Relaxed structures: ScGaAl2N4

In ScGaAl2N4, a fraction x of the Sc atoms was replaced by In. Every composition used one cell of 16 atoms with 2 of these sites, and the atoms and the lattice relaxed.

InGaAl2N4 (P4mm), relaxed in PBE (VASP):
{"group": "P4mm", "cell": {"a": 2.926, "c": 9.962}, "sites": [["Al", "1a", 0, 0, 0.2562], ["Al", "1b", 0.5, 0.5, 0.0278], ["Ga", "1a", 0, 0, 0.7922], ["In", "1b", 0.5, 0.5, 0.5183], ["N", "1a", 0, 0, 0.4499], ["N", "1a", 0, 0, 0.9916], ["N", "1b", 0.5, 0.5, 0.2182], ["N", "1b", 0.5, 0.5, 0.7458]]}
